Relaxed structures: Co2C

A uniaxial stress strained Co2C along [100]. Positive strain is tensile. The atoms and the rest of the lattice relaxed, so that the only stress is the imposed one.

Co2C (Pnnm), -0.75% uniaxial strain along [100], relaxed in r2SCAN (VASP):
{"group": "Pnnm", "cell": {"a": 4.29, "b": 4.341, "c": 2.865}, "sites": [["C", "2a", 0, 0, 0], ["Co", "4g", 0.1457, 0.7558, 0.5]]}

Co2C (Pnnm), -0.75% uniaxial strain along [100], relaxed in PBEsol (VASP):
{"group": "Pnnm", "cell": {"a": 4.264, "b": 4.33, "c": 2.85}, "sites": [["C", "2a", 0, 0, 0], ["Co", "4g", 0.1446, 0.7554, 0.5]]}

Co2C (Pnnm), -1.5% uniaxial strain along [100], relaxed in r2SCAN (VASP):
{"group": "Pnnm", "cell": {"a": 4.258, "b": 4.356, "c": 2.871}, "sites": [["C", "2a", 0, 0, 0], ["Co", "4g", 0.1444, 0.7557, 0.5]]}

Co2C (Pnnm), -1.5% uniaxial strain along [100], relaxed in PBEsol (VASP):
{"group": "Pnnm", "cell": {"a": 4.232, "b": 4.345, "c": 2.856}, "sites": [["C", "2a", 0, 0, 0], ["Co", "4g", 0.1431, 0.7552, 0.5]]}

Co2C (Pnnm), -2.25% uniaxial strain along [100], relaxed in r2SCAN (VASP):
{"group": "Pnnm", "cell": {"a": 4.225, "b": 4.371, "c": 2.877}, "sites": [["C", "2a", 0, 0, 0], ["Co", "4g", 0.1429, 0.7555, 0.5]]}

Co2C (Pnnm), -2.25% uniaxial strain along [100], relaxed in PBEsol (VASP):
{"group": "Pnnm", "cell": {"a": 4.199, "b": 4.36, "c": 2.862}, "sites": [["C", "2a", 0, 0, 0], ["Co", "4g", 0.1415, 0.7551, 0.5]]}

Co2C (Pnnm), -2.25% uniaxial strain along [100], other dimensions held, relaxed in r2SCAN (VASP):
{"group": "Pnnm", "cell": {"a": 4.225, "b": 4.326, "c": 2.86}, "sites": [["C", "2a", 0, 0, 0], ["Co", "4g", 0.1426, 0.754, 0.5]]}

Co2C (Pnnm), -2.25% uniaxial strain along [100], other dimensions held, relaxed in PBEsol (VASP):
{"group": "Pnnm", "cell": {"a": 4.199, "b": 4.316, "c": 2.844}, "sites": [["C", "2a", 0, 0, 0], ["Co", "4g", 0.1415, 0.7537, 0.5]]}
